Relaxed structures from a DFT study of interstitial As in Ge (Fd-3m)

They can include metastable forms, forms that only their symmetry keeps from distorting, and reference structures, such as a clean host or a free molecule. Many lattices were held, and may come from another functional.

A supercell with the defect (1 As and 64 Ge atoms, charge -1), relaxed in r2SCAN:
65
Lattice="0 0 11.3609 0 -11.3609 0 11.3609 0 0" pbc="T T T"
Ge 1.639 -11.276 0.003
As 10.942 -10.069 0.097
Ge 6.379 -10.645 0.699
Ge 3.654 -7.726 0.746
Ge 0.702 -4.969 0.705
Ge 6.37 -4.957 0.684
Ge 9.122 -7.727 0.761
Ge 3.629 -2.169 0.784
Ge 9.083 -2.239 0.787
Ge 2.127 -6.385 2.125
Ge 7.742 -6.315 2.146
Ge 10.65 -3.558 2.142
Ge 4.997 -9.219 2.154
Ge 10.459 -9.167 2.24
Ge 5.013 -3.589 2.152
Ge 2.216 -0.726 2.182
Ge 7.751 -0.713 2.164
Ge 0.713 -7.825 3.536
Ge 0.713 -2.116 3.542
Ge 9.191 -10.697 3.606
Ge 3.553 -10.623 3.571
Ge 6.399 -7.792 3.573
Ge 3.545 -4.971 3.556
Ge 9.22 -4.964 3.566
Ge 6.369 -2.143 3.592
Ge 2.123 -9.219 4.983
Ge 7.837 -9.216 4.971
Ge 4.958 -6.383 4.982
Ge 10.655 -6.394 4.97
Ge 2.111 -3.557 4.973
Ge 7.821 -3.544 4.998
Ge 4.918 -0.715 4.962
Ge 10.653 -0.731 4.993
Ge 6.378 -10.647 6.269
Ge 0.704 -10.647 6.396
Ge 3.529 -7.78 6.396
Ge 9.257 -7.814 6.415
Ge 0.687 -4.959 6.41
Ge 6.386 -4.966 6.402
Ge 9.259 -2.167 6.423
Ge 3.508 -2.125 6.405
Ge 5.076 -9.18 7.682
Ge 7.702 -0.743 7.675
Ge 10.644 -9.262 7.85
Ge 2.075 -6.41 7.838
Ge 7.838 -6.365 7.816
Ge 4.937 -3.556 7.811
Ge 2.154 -0.649 7.84
Ge 10.752 -3.469 7.903
Ge 9.011 -10.653 9.082
Ge 3.75 -10.6 9.087
Ge 6.38 -7.765 9.209
Ge 3.49 -4.95 9.226
Ge 9.292 -4.966 9.219
Ge 6.384 -2.148 9.209
Ge 0.744 -7.898 9.322
Ge 0.761 -1.912 9.445
Ge 2.493 -9.161 10.572
Ge 7.766 -9.19 10.643
Ge 4.967 -6.329 10.625
Ge 7.788 -3.607 10.618
Ge 10.189 -0.81 10.574
Ge 4.983 -0.726 10.639
Ge 10.646 -6.423 10.68
Ge 2.146 -3.512 10.709

A supercell with the defect (1 As and 216 Ge atoms, charge -1), relaxed in r2SCAN:
217
Lattice="0 0 17.0413 0 -17.0413 0 17.0413 0 0" pbc="T T T"
Ge 1.661 -16.944 0.039
As 16.632 -15.771 0.123
Ge 6.408 -16.336 0.7
Ge 12.051 -16.327 0.702
Ge 9.23 -13.482 0.706
Ge 3.69 -13.411 0.728
Ge 0.708 -10.657 0.704
Ge 6.435 -10.614 0.705
Ge 12.021 -10.6 0.699
Ge 3.549 -7.813 0.708
Ge 9.23 -7.808 0.706
Ge 14.917 -7.81 0.706
Ge 0.716 -4.972 0.703
Ge 6.43 -5.009 0.703
Ge 12.031 -5.013 0.709
Ge 9.232 -2.14 0.708
Ge 14.78 -13.396 0.764
Ge 14.755 -2.255 0.777
Ge 3.666 -2.197 0.779
Ge 5.018 -14.906 2.148
Ge 10.642 -14.904 2.134
Ge 2.138 -12.085 2.107
Ge 7.82 -12.057 2.134
Ge 4.968 -9.236 2.126
Ge 10.632 -9.201 2.136
Ge 16.333 -9.231 2.131
Ge 2.13 -6.389 2.133
Ge 7.82 -6.412 2.133
Ge 13.494 -6.39 2.129
Ge 10.637 -3.566 2.134
Ge 16.336 -3.558 2.134
Ge 7.817 -0.714 2.133
Ge 13.395 -11.98 2.154
Ge 5.059 -3.615 2.156
Ge 2.273 -0.749 2.202
Ge 13.428 -0.719 2.157
Ge 16.096 -14.848 2.255
Ge 0.721 -13.532 3.516
Ge 3.545 -10.664 3.544
Ge 6.383 -7.816 3.55
Ge 0.72 -2.111 3.532
Ge 14.827 -16.375 3.633
Ge 3.613 -16.323 3.591
Ge 9.23 -16.331 3.554
Ge 6.419 -13.484 3.565
Ge 12.049 -13.478 3.561
Ge 9.235 -10.641 3.554
Ge 14.905 -10.641 3.552
Ge 0.712 -7.812 3.552
Ge 12.079 -7.807 3.553
Ge 3.561 -4.976 3.551
Ge 9.225 -4.983 3.556
Ge 14.915 -4.973 3.557
Ge 6.418 -2.141 3.567
Ge 12.035 -2.145 3.572
Ge 16.336 -12.09 4.943
Ge 2.14 -14.92 4.97
Ge 7.825 -14.906 4.987
Ge 13.445 -14.904 5.006
Ge 4.971 -12.072 4.97
Ge 10.641 -12.06 4.986
Ge 2.129 -9.236 4.968
Ge 7.805 -9.227 4.973
Ge 13.496 -9.222 4.981
Ge 4.964 -6.397 4.977
Ge 10.654 -6.392 4.975
Ge 16.332 -6.393 4.979
Ge 7.82 -3.559 4.988
Ge 13.487 -3.553 4.976
Ge 2.127 -3.544 4.96
Ge 5.003 -0.711 4.995
Ge 10.631 -0.713 4.989
Ge 16.333 -0.721 4.983
Ge 0.713 -16.332 6.392
Ge 6.406 -16.332 6.4
Ge 12.051 -16.336 6.407
Ge 3.547 -13.489 6.39
Ge 9.237 -13.485 6.405
Ge 14.915 -13.494 6.385
Ge 0.702 -10.66 6.378
Ge 6.387 -10.647 6.39
Ge 12.077 -10.647 6.393
Ge 3.546 -7.816 6.392
Ge 9.23 -7.811 6.391
Ge 14.916 -7.81 6.401
Ge 0.719 -4.972 6.388
Ge 6.385 -4.976 6.393
Ge 12.072 -4.975 6.396
Ge 3.551 -2.129 6.385
Ge 9.227 -2.139 6.408
Ge 14.916 -2.143 6.398
Ge 4.968 -14.912 7.808
Ge 10.66 -14.902 7.816
Ge 16.332 -14.91 7.813
Ge 2.124 -12.066 7.808
Ge 7.805 -12.064 7.812
Ge 13.502 -12.064 7.808
Ge 4.967 -9.225 7.812
Ge 10.651 -9.229 7.812
Ge 16.335 -9.233 7.816
Ge 2.126 -6.392 7.816
Ge 7.808 -6.39 7.813
Ge 13.493 -6.392 7.817
Ge 4.959 -3.554 7.81
Ge 10.655 -3.552 7.818
Ge 16.336 -3.56 7.819
Ge 2.13 -0.713 7.814
Ge 7.798 -0.714 7.813
Ge 13.493 -0.709 7.811
Ge 3.549 -16.331 9.232
Ge 9.233 -16.334 9.182
Ge 14.916 -16.334 9.233
Ge 0.711 -13.488 9.233
Ge 6.385 -13.485 9.222
Ge 12.089 -13.486 9.23
Ge 14.919 -10.654 9.237
Ge 3.544 -10.64 9.223
Ge 9.232 -10.649 9.23
Ge 0.71 -7.81 9.239
Ge 6.388 -7.807 9.232
Ge 12.073 -7.813 9.233
Ge 3.541 -4.969 9.236
Ge 9.23 -4.972 9.232
Ge 14.916 -4.981 9.235
Ge 0.712 -2.134 9.237
Ge 6.378 -2.135 9.229
Ge 12.08 -2.136 9.229
Ge 7.851 -14.9 10.594
Ge 4.961 -12.057 10.639
Ge 10.664 -12.062 10.645
Ge 7.809 -9.226 10.649
Ge 7.797 -3.555 10.648
Ge 10.609 -0.717 10.601
Ge 2.132 -14.905 10.655
Ge 13.498 -14.908 10.655
Ge 16.333 -12.073 10.665
Ge 2.125 -9.23 10.66
Ge 13.499 -9.226 10.653
Ge 4.961 -6.388 10.652
Ge 10.65 -6.39 10.651
Ge 16.338 -6.381 10.67
Ge 2.124 -3.551 10.668
Ge 13.502 -3.554 10.65
Ge 4.967 -0.71 10.653
Ge 16.327 -0.716 10.659
Ge 6.471 -16.336 11.989
Ge 11.998 -16.326 11.991
Ge 9.232 -13.479 12.049
Ge 0.711 -16.331 12.071
Ge 3.558 -13.476 12.063
Ge 14.929 -13.505 12.094
Ge 0.726 -10.668 12.084
Ge 6.383 -10.642 12.062
Ge 12.083 -10.648 12.07
Ge 3.54 -7.802 12.073
Ge 9.231 -7.809 12.069
Ge 14.921 -7.815 12.078
Ge 6.378 -4.97 12.071
Ge 12.08 -4.975 12.064
Ge 0.683 -4.935 12.105
Ge 14.922 -2.154 12.079
Ge 3.537 -2.119 12.087
Ge 9.23 -2.142 12.054
Ge 5.109 -14.87 13.36
Ge 13.366 -0.741 13.361
Ge 10.634 -14.904 13.47
Ge 16.329 -14.945 13.527
Ge 2.108 -12.109 13.526
Ge 13.492 -12.075 13.496
Ge 7.825 -12.045 13.474
Ge 4.958 -9.227 13.488
Ge 10.663 -9.22 13.486
Ge 16.336 -9.243 13.498
Ge 2.119 -6.373 13.493
Ge 7.798 -6.393 13.485
Ge 13.505 -6.382 13.492
Ge 10.639 -3.568 13.478
Ge 4.964 -3.544 13.498
Ge 7.821 -0.714 13.475
Ge 2.163 -0.65 13.515
Ge 16.393 -3.452 13.583
Ge 3.76 -16.285 14.759
Ge 14.703 -16.342 14.761
Ge 9.23 -16.33 14.898
Ge 6.425 -13.467 14.888
Ge 12.037 -13.476 14.901
Ge 3.547 -10.657 14.902
Ge 14.928 -10.675 14.923
Ge 9.23 -10.625 14.897
Ge 0.711 -7.81 14.91
Ge 6.377 -7.806 14.905
Ge 12.087 -7.809 14.904
Ge 3.532 -4.952 14.923
Ge 9.229 -4.989 14.899
Ge 14.93 -4.95 14.892
Ge 6.411 -2.139 14.905
Ge 12.045 -2.143 14.891
Ge 0.747 -13.58 15
Ge 0.768 -1.931 15.108
Ge 2.504 -14.836 16.241
Ge 7.817 -14.903 16.322
Ge 13.448 -14.883 16.325
Ge 5.037 -12.007 16.318
Ge 10.629 -12.047 16.323
Ge 2.13 -9.234 16.329
Ge 7.821 -9.199 16.325
Ge 13.498 -9.233 16.328
Ge 4.962 -6.383 16.331
Ge 10.636 -6.413 16.324
Ge 16.326 -6.383 16.324
Ge 7.823 -3.564 16.325
Ge 13.419 -3.619 16.315
Ge 15.883 -0.823 16.254
Ge 4.993 -0.721 16.321
Ge 10.641 -0.714 16.323
Ge 16.325 -12.109 16.365
Ge 2.16 -3.517 16.388

A supercell with the defect (1 As and 64 Ge atoms, charge -1), relaxed in HSE06 with r2SCAN's correction to the forces for the k-mesh:
65
Lattice="0 0 11.3504 0 -11.3504 0 11.3504 0 0" pbc="T T T"
As 10.952 -10.063 0.073
Ge 6.379 -10.639 0.695
Ge 3.663 -7.713 0.747
Ge 0.71 -4.968 0.702
Ge 6.375 -4.957 0.681
Ge 9.127 -7.732 0.758
Ge 3.626 -2.167 0.784
Ge 9.082 -2.238 0.784
Ge 2.131 -6.378 2.125
Ge 7.746 -6.317 2.14
Ge 5.013 -3.588 2.146
Ge 10.645 -3.557 2.14
Ge 4.999 -9.212 2.151
Ge 10.467 -9.174 2.223
Ge 2.217 -0.723 2.184
Ge 7.747 -0.714 2.159
Ge 0.72 -7.826 3.526
Ge 0.72 -2.119 3.538
Ge 9.193 -10.693 3.594
Ge 3.559 -10.616 3.567
Ge 6.402 -7.789 3.567
Ge 3.55 -4.969 3.553
Ge 9.22 -4.966 3.559
Ge 6.37 -2.147 3.583
Ge 2.129 -9.212 4.979
Ge 7.84 -9.21 4.962
Ge 4.962 -6.38 4.977
Ge 10.652 -6.394 4.961
Ge 2.117 -3.554 4.969
Ge 7.819 -3.546 4.989
Ge 4.922 -0.718 4.956
Ge 10.648 -0.732 4.988
Ge 6.382 -10.64 6.259
Ge 0.711 -10.641 6.388
Ge 3.534 -7.775 6.39
Ge 9.258 -7.811 6.407
Ge 0.698 -4.963 6.398
Ge 6.387 -4.965 6.394
Ge 9.253 -2.168 6.412
Ge 3.512 -2.122 6.4
Ge 5.075 -9.179 7.674
Ge 7.7 -0.744 7.669
Ge 10.642 -9.256 7.844
Ge 2.079 -6.407 7.834
Ge 7.834 -6.366 7.808
Ge 4.939 -3.553 7.803
Ge 2.152 -0.651 7.837
Ge 10.739 -3.48 7.885
Ge 9.017 -10.653 9.073
Ge 3.742 -10.588 9.082
Ge 6.384 -7.771 9.198
Ge 9.285 -4.968 9.21
Ge 3.497 -4.949 9.217
Ge 6.381 -2.144 9.202
Ge 0.75 -7.895 9.316
Ge 0.754 -1.938 9.413
Ge 7.773 -9.192 10.633
Ge 2.495 -9.147 10.574
Ge 4.975 -6.326 10.61
Ge 7.787 -3.602 10.607
Ge 10.195 -0.816 10.561
Ge 4.974 -0.723 10.631
Ge 10.641 -6.42 10.671
Ge 2.148 -3.509 10.697
Ge 1.662 -11.281 11.337

A supercell with the defect (1 As and 64 Ge atoms, charge -1), relaxed in PBEsol with r2SCAN's correction to the forces for the k-mesh:
65
Lattice="0 0 11.4023 0 -11.4023 0 11.4023 0 0" pbc="T T T"
As 10.981 -10.051 0.036
Ge 6.41 -10.691 0.69
Ge 0.712 -4.993 0.701
Ge 6.394 -4.979 0.671
Ge 3.676 -7.76 0.756
Ge 9.171 -7.767 0.784
Ge 9.133 -2.253 0.804
Ge 3.639 -2.169 0.803
Ge 2.14 -6.405 2.134
Ge 5.029 -9.259 2.161
Ge 10.545 -9.219 2.245
Ge 7.768 -6.335 2.152
Ge 5.041 -3.599 2.163
Ge 10.699 -3.583 2.16
Ge 2.174 -0.719 2.18
Ge 7.781 -0.713 2.17
Ge 3.557 -10.663 3.562
Ge 9.244 -10.747 3.606
Ge 0.736 -7.856 3.555
Ge 6.433 -7.824 3.586
Ge 3.57 -4.992 3.563
Ge 9.257 -4.99 3.579
Ge 6.409 -2.156 3.605
Ge 0.722 -2.142 3.569
Ge 2.146 -9.251 5.011
Ge 7.888 -9.246 4.98
Ge 4.979 -6.41 4.999
Ge 10.696 -6.42 4.986
Ge 2.133 -3.578 5
Ge 7.858 -3.56 5.024
Ge 4.926 -0.722 4.962
Ge 10.693 -0.742 5.017
Ge 6.407 -10.691 6.261
Ge 0.717 -10.691 6.412
Ge 3.553 -7.808 6.43
Ge 9.305 -7.846 6.44
Ge 0.697 -4.986 6.427
Ge 6.415 -4.991 6.422
Ge 3.535 -2.138 6.429
Ge 9.302 -2.181 6.458
Ge 5.117 -9.213 7.704
Ge 7.723 -0.746 7.696
Ge 7.87 -6.391 7.844
Ge 4.968 -3.57 7.842
Ge 10.697 -9.298 7.878
Ge 2.077 -6.436 7.873
Ge 10.799 -3.492 7.936
Ge 2.171 -0.653 7.865
Ge 9.058 -10.694 9.104
Ge 3.773 -10.639 9.113
Ge 6.424 -7.808 9.246
Ge 6.412 -2.152 9.247
Ge 3.508 -4.972 9.251
Ge 9.333 -4.99 9.251
Ge 0.748 -7.933 9.364
Ge 0.772 -1.946 9.461
Ge 2.493 -9.204 10.62
Ge 10.248 -0.812 10.617
Ge 7.82 -9.23 10.691
Ge 10.681 -6.452 10.724
Ge 4.983 -6.362 10.651
Ge 7.83 -3.614 10.656
Ge 4.989 -0.73 10.682
Ge 2.17 -3.529 10.755
Ge 1.632 -11.37 11.346
